Relaxed structures: HfZrSe4

In a sheet of HfZrSe4, a fraction x of the Se atoms was replaced by S. Every composition used one cell of 12 atoms with 8 of these sites, and the atoms and the in-plane lattice relaxed.

A sheet of Hf2Zr2Se5S3, relaxed in PBE (GPAW):
12
Lattice="6.4725 3.7392 0 -6.4725 3.7392 0 0 0 16.1199" pbc="T T F"
Se -1.06 1.866 6.464
Se 2.149 3.739 6.472
Se -1.06 5.612 6.464
S -4.337 3.739 6.681
Zr -3.231 1.88 8.088
Hf -6.471 3.739 8.072
Hf -0.018 3.739 8.076
Zr -3.231 5.598 8.088
S -2.134 3.739 9.479
S 4.323 3.739 9.472
Se 1.063 1.878 9.682
Se 1.063 5.6 9.682

A sheet of Hf2Zr2Se3S5, relaxed in PBE (GPAW):
12
Lattice="6.4205 3.7099 0 -6.4205 3.7099 0 0 0 16.0784" pbc="T T F"
Se -1.05 5.565 6.398
S -1.045 1.855 6.599
S -4.301 3.708 6.607
S 2.12 3.711 6.607
Hf -0.008 0.012 8.019
Zr -3.202 1.855 8.007
Hf -0.008 3.697 8.019
Zr -3.208 5.565 8.033
S -2.129 3.716 9.441
S 4.292 3.704 9.441
Se 1.059 5.565 9.644
Se 1.06 1.855 9.656

A sheet of HfZrSeS3, relaxed in PBE (GPAW):
12
Lattice="6.3963 3.694 0 -6.3963 3.694 0 0 0 16.0576" pbc="T T F"
Se -1.055 1.847 6.39
S -4.279 3.689 6.6
S 2.117 3.699 6.6
S -1.047 5.541 6.602
Hf 0 0 8.029
Zr -3.198 1.847 8.029
Zr 3.198 1.847 8.029
Hf 0 3.694 8.029
S 1.047 1.847 9.455
S -2.117 3.689 9.457
S 4.279 3.699 9.457
Se 1.055 5.541 9.668
